Relaxed structures: Y3Co7Ni2

One point defect at a time was put into Y3Co7Ni2: Co vacancy (6-fold site); Ni vacancy; Y-on-Ni antisite. The perfect cell has 36 atoms. Its lattice was held, and the atoms relaxed.

Y3Co7Ni2 (C2/m), spin-polarized, relaxed in r2SCAN:
{"group": "C2/m", "cell": {"a": 8.533, "b": 4.926, "c": 8.742, "beta": 108.99}, "sites": [["Co", "2d", 0, 0.5, 0.5], ["Co", "4i", 0.0785, 0.5, 0.2428], ["Co", "8j", 0.1679, 0.2536, 0.7573], ["Ni", "4i", 0.1683, 0.5, 0.0047], ["Y", "2a", 0, 0, 0], ["Y", "4i", 0.14, 0, 0.4198]]}

Y3Co7Ni2 (started in C2/m), spin-polarized, relaxed in PBEsol (doubtful: it relaxed to a cell whose proportions differ from the given one's by over 8%):
{"group": "R-3m", "cell": {"a": 4.859, "c": 24.3}, "sites": [["Co", "3b", 0, 0, 0.5], ["Co", "18h", 0.0005, 0.5003, 0.0812], ["Ni", "6c", 0, 0, 0.3334], ["Y", "3a", 0, 0, 0], ["Y", "6c", 0, 0, 0.1395]]}

A neutral Co vacancy (6-fold site) in Y3Co7Ni2 (C2/m), 36-atom cell, spin-polarized, relaxed in r2SCAN:
{"group": "C2/m", "cell": {"a": 8.533, "b": 14.779, "c": 8.742, "beta": 108.99}, "sites": [["Co", "4h", 0, 0.1671, 0.5], ["Co", "4i", 0.0759, 0.5, 0.2367], ["Co", "8j", 0.0801, 0.168, 0.2443], ["Co", "8j", 0.1658, 0.0846, 0.755], ["Co", "8j", 0.1689, 0.2499, 0.7559], ["Co", "8j", 0.1718, 0.4171, 0.7632], ["Ni", "4i", 0.1792, 0.5, 0.0074], ["Ni", "8j", 0.1622, 0.1711, 0.0004], ["Y", "2a", 0, 0, 0], ["Y", "4g", 0, 0.3382, 0], ["Y", "4i", 0.1435, 0, 0.4184], ["Y", "8j", 0.1374, 0.3364, 0.4191]]}

A neutral Co vacancy (6-fold site) in Y3Co7Ni2 (C2/m), 36-atom cell, spin-polarized, relaxed in PBEsol (doubtful: it relaxed to a cell whose proportions differ from the given one's by over 8%):
{"group": "C2/m", "cell": {"a": 8.417, "b": 14.578, "c": 8.572, "beta": 109.1}, "sites": [["Co", "4h", 0, 0.1669, 0.5], ["Co", "4i", 0.0779, 0.5, 0.2388], ["Co", "8j", 0.0825, 0.1673, 0.245], ["Co", "8j", 0.167, 0.083, 0.7533], ["Co", "8j", 0.1693, 0.2504, 0.755], ["Co", "8j", 0.1713, 0.4167, 0.7637], ["Ni", "4i", 0.1684, 0.5, 0.0037], ["Ni", "8j", 0.1654, 0.1671, 0.9974], ["Y", "2a", 0, 0, 0], ["Y", "4g", 0, 0.3334, 0], ["Y", "4i", 0.1422, 0, 0.4173], ["Y", "8j", 0.1378, 0.3348, 0.4177]]}

A neutral Ni vacancy in Y3Co7Ni2 (C2/m), 36-atom cell, spin-polarized, relaxed in r2SCAN:
35
Lattice="0 -8.5325 0 -7.3894 -4.2663 0 2.4631 -1.4221 -8.2663" pbc="T T T"
Y 0.01 -5.463 -8.265
Y 2.273 -1.543 -8.265
Ni -4.716 -8.654 -8.223
Ni 0.002 -8.322 -8.243
Ni -2.644 -4.373 -8.243
Co -3.728 -12.088 -6.263
Co -4.914 -9.993 -6.258
Co 0.001 -9.986 -6.286
Co -3.655 -7.813 -6.258
Co -1.248 -7.793 -6.263
Co 1.233 -7.805 -6.269
Co -2.477 -5.698 -6.269
Co 1.238 -3.559 -6.288
Co -1.204 -3.54 -6.286
Y -2.447 -9.964 -4.831
Y -4.954 -5.698 -4.787
Y -0.006 -5.66 -4.787
Co -4.964 -11.393 -4.143
Co -2.468 -7.07 -4.143
Co 0.022 -2.857 -4.122
Y -0.044 -8.56 -3.461
Y -4.91 -8.542 -3.466
Y -2.461 -4.215 -3.461
Co -6.155 -10.69 -2.015
Co -3.691 -10.662 -1.991
Co -2.464 -8.538 -1.991
Co -6.167 -6.418 -1.988
Co -3.672 -6.389 -2.015
Co -1.261 -6.383 -2.012
Co -4.955 -4.249 -2.012
Co 0.012 -4.249 -1.988
Co -1.24 -2.128 -1.946
Y -4.719 -8.652 -0.019
Ni -4.912 -5.68 -0.034
Ni 0 -5.705 -0.034

A neutral Ni vacancy in Y3Co7Ni2 (C2/m), 36-atom cell, spin-polarized, relaxed in PBEsol (doubtful: it relaxed to a cell whose proportions differ from the given one's by over 8%):
35
Lattice="0 -8.4166 0 -7.289 -4.2083 0 2.4297 -1.4028 -8.1" pbc="T T T"
Ni -4.859 -11.222 -8.096
Ni -4.753 -8.478 -8.097
Ni -2.43 -7.014 -8.096
Co 0 -9.836 -6.155
Co -1.2 -3.498 -6.155
Co 1.197 -3.496 -6.154
Co -3.653 -11.926 -6.125
Co -4.852 -9.826 -6.124
Co -3.636 -7.718 -6.124
Co -1.217 -7.707 -6.125
Co 1.22 -7.706 -6.124
Co -2.435 -5.62 -6.124
Y -2.422 -9.824 -4.718
Y -4.868 -5.616 -4.718
Y 0 -5.602 -4.718
Co -4.857 -11.221 -4.035
Co -2.43 -7.017 -4.035
Co -0.005 -2.803 -4.038
Y -4.857 -8.418 -3.396
Y -0.002 -8.418 -3.396
Y -2.43 -4.206 -3.396
Co -6.079 -10.525 -1.973
Co -3.632 -10.513 -1.953
Co -2.43 -8.431 -1.953
Co -6.071 -6.319 -1.971
Co -3.643 -6.306 -1.973
Co -1.215 -6.306 -1.973
Co -4.865 -4.211 -1.973
Co 0.008 -4.208 -1.971
Co -1.224 -2.099 -1.952
Y -4.727 -8.493 -0.002
Ni -2.429 -6.888 0.001
Y -2.43 -4.056 -0.002
Ni -4.968 -2.869 0.001
Y -0.132 -0.076 -0.002

A neutral Y-on-Ni antisite in Y3Co7Ni2 (C2/m), 36-atom cell, spin-polarized, relaxed in r2SCAN:
36
Lattice="0 -8.5325 0 -7.3894 -4.2663 0 2.4631 -1.4221 -8.2663" pbc="T T T"
Ni 2.354 -4.203 -8.263
Ni -0.005 -8.637 -8.233
Ni -2.375 -4.21 -8.233
Y -0.018 -2.834 -8.186
Co -3.694 -12.064 -6.275
Co -4.957 -9.954 -6.301
Co -3.711 -7.795 -6.301
Co -1.252 -7.835 -6.275
Co 1.274 -7.82 -6.277
Co -2.443 -5.726 -6.277
Co 0.039 -9.832 -6.015
Co -1.319 -3.65 -6.015
Co 1.317 -3.604 -6.045
Y -2.525 -9.919 -4.836
Y 0.009 -5.766 -4.804
Y -4.855 -5.657 -4.804
Co -4.879 -11.361 -4.162
Co -2.453 -7.159 -4.162
Co -0.049 -2.816 -4.202
Y -4.998 -8.491 -3.469
Y 0.069 -8.505 -3.451
Y -2.452 -4.339 -3.451
Co -3.767 -10.709 -2.193
Co -2.462 -8.448 -2.193
Co -1.19 -2.157 -2.187
Co -6.142 -10.65 -1.993
Co -6.174 -6.374 -2.003
Co -3.7 -6.421 -1.993
Co -1.208 -6.418 -1.978
Co -4.898 -4.277 -1.978
Co -0.03 -4.265 -2.003
Y -7.192 -12.684 -0.018
Ni -7.382 -9.952 -0.011
Y -5.141 -8.409 -0.043
Ni -4.925 -5.696 -0.011
Y -2.464 -4.494 -0.018

A neutral Y-on-Ni antisite in Y3Co7Ni2 (C2/m), 36-atom cell, spin-polarized, relaxed in PBEsol (doubtful: it relaxed to a cell whose proportions differ from the given one's by over 8%):
36
Lattice="0 -8.4166 0 -7.289 -4.2083 0 2.4297 -1.4028 -8.1" pbc="T T T"
Y -0.006 -2.802 -8.007
Co -3.649 -11.912 -6.146
Co -4.879 -9.831 -6.15
Co -3.644 -7.693 -6.15
Co -1.228 -7.717 -6.146
Co 1.226 -7.724 -6.149
Co -2.416 -5.616 -6.149
Co 0.013 -9.728 -5.919
Co -1.288 -3.563 -5.919
Co 1.295 -3.553 -5.924
Y -2.467 -9.798 -4.749
Y 0.001 -5.66 -4.708
Y -4.816 -5.587 -4.708
Co -4.852 -11.219 -4.082
Co -2.429 -7.022 -4.082
Co -0.007 -2.801 -4.048
Y -4.895 -8.396 -3.393
Y 0.03 -8.408 -3.389
Y -2.422 -4.239 -3.389
Co -3.682 -10.538 -2.126
Co -2.433 -8.375 -2.126
Co -1.19 -2.119 -2.111
Co -6.063 -10.504 -1.972
Co -6.081 -6.291 -1.962
Co -3.654 -6.33 -1.972
Co -1.204 -6.335 -1.971
Co -4.835 -4.207 -1.971
Co -0.022 -4.213 -1.962
Ni -4.79 -11.18 -0.004
Y -5.044 -8.31 -0.019
Ni -2.431 -7.095 -0.004
Ni -4.852 -5.607 -0.014
Ni 0 -5.619 -0.014
Y -2.427 -4.412 -0.006
Y -7.111 -4.109 -0.006
Ni -0.075 -2.762 -0.004
